Relaxed structures: MoReS2Se2

A uniaxial stress strained a sheet of MoReS2Se2 in its plane, at right angles to a shortest lattice vector. Positive strain is tensile. The atoms and the rest of the lattice relaxed, so that the only stress is the imposed one.

A sheet of MoReS2Se2, +1.5% uniaxial strain in its plane, at right angles to a shortest lattice vector, relaxed in PBEsol (VASP):
6
Lattice="5.6316 0 0 0 3.1309 0 0 0 16.4008" pbc="T T F"
Se 3.746 0 6.494
Se 0.96 1.565 6.653
Re 5.479 0 8.3
Mo 2.947 1.565 8.299
S 0.948 1.565 9.732
S 3.754 0 9.912

A sheet of MoReS2Se2, +3% uniaxial strain in its plane, at right angles to a shortest lattice vector, relaxed in PBEsol (VASP):
6
Lattice="5.7149 0 0 0 3.124 0 0 0 16.4008" pbc="T T F"
Se 3.803 0 6.504
Se 0.976 1.562 6.667
Re 5.553 0 8.299
Mo 2.99 1.562 8.298
S 0.963 1.562 9.719
S 3.813 0 9.903

A sheet of MoReS2Se2, +4.5% uniaxial strain in its plane, at right angles to a shortest lattice vector, relaxed in PBEsol (VASP):
6
Lattice="5.7981 0 0 0 3.1181 0 0 0 16.4008" pbc="T T F"
Se 3.86 0 6.514
Se 0.991 1.559 6.68
Re 5.629 0 8.298
Mo 3.032 1.559 8.297
S 0.977 1.559 9.707
S 3.873 0 9.894

A sheet of MoReS2Se2, +4.5% uniaxial strain in its plane, at right angles to a shortest lattice vector, other dimensions held, relaxed in PBEsol (VASP):
6
Lattice="5.7981 0 0 0 3.1387 0 0 0 16.4008" pbc="T T F"
Se 3.859 0 6.522
Se 0.989 1.569 6.683
Re 5.635 0 8.298
Mo 3.03 1.569 8.297
S 0.975 1.569 9.705
S 3.872 0 9.886
